Computed properties of Li2HgSiSe4 (I-42m)

Li2HgSiSe4 was built from Cu2HgSiSe4 (I-42m) by replacing Cu by Li.

How was it computed?
The geometry is from r2SCAN (our DFT code, 500 eV cutoff) under symmetry constraints. Values from the hybrid HSE06 (VASP) and PBEsol (our DFT code) follow a separate relaxation.

Computing times, on virtual CPUs of a shared AMD EPYC server
Method | k-points | One run
r2SCAN (our DFT code) | 6×6×6 | 84 s on 1 CPU
r2SCAN (VASP) | 6×6×6 | not given
PBEsol (our DFT code) | 6×6×6 | 47 s on 1 CPU
SCAN (GPAW) | 6×6×6 | not given
HSE06 (VASP) | 3×3×3 | not given
r2SCAN0 (VASP) | 3×3×3 | not given
One run is the wall time to compute the 8-atom cell from scratch, at fixed geometry with those k-points, plus any analysis of its bands, orbitals and charges, which differs between methods. Semilocal runs correct the energies, forces and stresses of HSE06 (VASP) and r2SCAN0 (VASP) for a coarse k-mesh, and a single run's time leaves them out.

Spin-orbit coupling is left out of the properties listed below, though the crystal holds Hg. The HSE06 k-mesh is coarse, which can put its gap about 0.1 eV off.

Where are the atoms?
The crystal is tetragonal (I-42m). Its primitive cell in fractional coordinates:
a, b, c = 7.063, 7.063, 7.063 Å; α, β, γ = 131.77°, 131.77°, 70.59°
Si 0.5 0.5 0
Li 0.25 0.75 0.5
Li 0.75 0.25 0.5
Se 0.1581 0.5952 0
Se 0.4048 0.4048 0.563
Se 0.5952 0.1581 0
Se 0.8419 0.8419 0.437
Hg 0 0 0

What is known of its stability?
At 0 K, PBEsol finds no imaginary vibration at the zone centre.

What does the calculation predict?
Property | Method and value
Band gap (eV) | r2SCAN gives 1.60, HSE06 gives 2.22, PBEsol gives 1.25
Formation energy (eV/atom) | r2SCAN gives −0.842, HSE06 gives −0.840, PBEsol gives −0.713
Volume per atom (Å³) | r2SCAN gives 24.00, HSE06 gives 23.97, PBEsol gives 23.51
Mean static permittivity | PBEsol gives 11.8
Bulk modulus (GPa) | r2SCAN gives 38, PBEsol gives 38

In r2SCAN the gap is indirect; the valence edge is mainly Se p; the conduction edge is mainly Hg s and Se p. r2SCAN0 typically makes a semiconductor's gap 0.7 eV too wide. The hybrid r2SCAN0 in the program VASP disagrees on the band gap, giving 3.11 eV. VdW-DF2 in the program VASP disagrees on the volume per atom, giving 26.17 Å³.